Crystal record: Zr2NiAuIn (Cmmm)

The starting structure is that of Zr2Ni2In (P4/mbm), with half of the Ni replaced by Au in one ordered arrangement.

Structure relaxed by PBEsol in the program Quantum ESPRESSO. Relaxed separately: the machine-learned potential PET-OMat-S.

Computing times, on virtual CPUs of a shared server
Method | k-points | One run
PBEsol (Quantum ESPRESSO) | 5×5×10 | 5.5 min on 8 CPUs
r2SCAN (VASP) | 5×5×10 | not given
PET-OMat-S | n/a | under 1 s on 1 CPU
One run is the wall time to compute the 10-atom cell from scratch, at fixed geometry with those k-points, plus any analysis of its bands, orbitals and charges, which differs between methods.

The density of states is a broadened average over interpolated bands, and can be 20% or more from the value at the Fermi level itself. The properties listed below are for a state with no moment on Ni. The k-mesh alone can make changes of about 3% in the density of states, so its trend here is hardly resolved.

The crystal is orthorhombic (Cmmm). Its primitive cell in POSCAR format:
Zr2NiAuIn
1.0
0 -5.2945 -5.13
0 5.2945 -5.13
3.3748 0 0
Ni Zr In Au
2 4 2 2
Direct
0.8787 0.8787 0
0.1213 0.1213 0
0.8439 0.1561 0.5
0.3099 0.3099 0.5
0.6901 0.6901 0.5
0.1561 0.8439 0.5
0 0.5 0
0.5 0 0
0.6292 0.3708 0
0.3708 0.6292 0

Formation energy (eV/atom): PBEsol gives −0.570, PET-OMat-S gives −0.538
Volume per atom (Å³): PBEsol gives 18.33, PET-OMat-S gives 19.09
Bulk modulus (GPa): PET-OMat-S gives 122
Density of states at E_F (states/eV per atom): PBEsol gives 0.58
Highest phonon at Γ (cm⁻¹): PET-OMat-S gives 242

It has no band gap in PBEsol.

At 0 K, local-orbital revPBE in the program SIESTA finds no imaginary vibration at the zone centre, though PET-OMat-S finds it unstable, with imaginary vibration in a supercell of 40 atoms (down to 62i cm⁻¹).